Monoclinic FeMoCo16 from first principles

FeMoCo16 was modelled from FeCo8 (I4/mmm) by replacing 50% of the Fe by Mo in an ordered pattern.

Method
Structure relaxed by PBEsol in a DFT program. Also run on that structure: the hybrid HSE06. Relaxed separately: the machine-learned potential PET-OMat-S.

Computing times, on virtual CPUs of a shared AMD EPYC server
Method | k-points | One run
PBEsol | 7×7×6 | 4 min on 4 CPUs
r2SCAN | 7×7×6 | 3.6 min on 8 CPUs
HSE06 | 7×7×6 | 7.9 min on 16 CPUs
HISS | 7×7×6 | 8.2 min on 16 CPUs
PET-OMat-S | n/a | under 1 s on 1 CPU
One run is the wall time to compute the 18-atom cell from scratch, at fixed geometry with those k-points, plus any analysis of its bands, orbitals and charges, which differs between methods.

HSE06 tends to make a metal's bands too wide and its moments too large, so a GGA is often nearer to measurement. The spins were started parallel, and another order may lie lower.

Structure
The crystal is monoclinic (C2/m). Its primitive cell in POSCAR format:
FeMoCo16
1.0
-5.2424 -1.7397 0.0013
-0.0013 -1.7397 5.2424
-0.0001 6.9589 0.0001
Mo Fe Co
1 1 16
Direct
0 0 0
0 0 0.5
0.3425 0.0001 0.8323
0.3379 0.9996 0.3379
0.6575 0.9999 0.1677
0.6621 0.0004 0.6621
0.9996 0.3379 0.3379
0.0001 0.3425 0.8323
0.9999 0.6575 0.1677
0.0004 0.6621 0.6621
0.663 0.337 0
0.6638 0.3362 0.5
0.337 0.663 0
0.3362 0.6638 0.5
0.6618 0.6618 0.8307
0.6653 0.6653 0.3325
0.3347 0.3347 0.6675
0.3382 0.3382 0.1693

Stability
At 0 K, PBEsol finds no imaginary vibration at the zone centre. In PBEsol it is unstable against its elements.

Properties
Property | PBEsol | HSE06 | PET-OMat-S
Formation energy (eV/atom) | 0.043 | n/a | 0.044
Spin moment per atom (μB) | 1.35 | 1.83 | n/a
Volume per atom (Å³) | 10.62 | n/a | 11.10
Bulk modulus (GPa) | n/a | n/a | 178

It has no band gap in PBEsol, and the states at the Fermi level are mainly Co d. It has none in HSE06 or HISS either.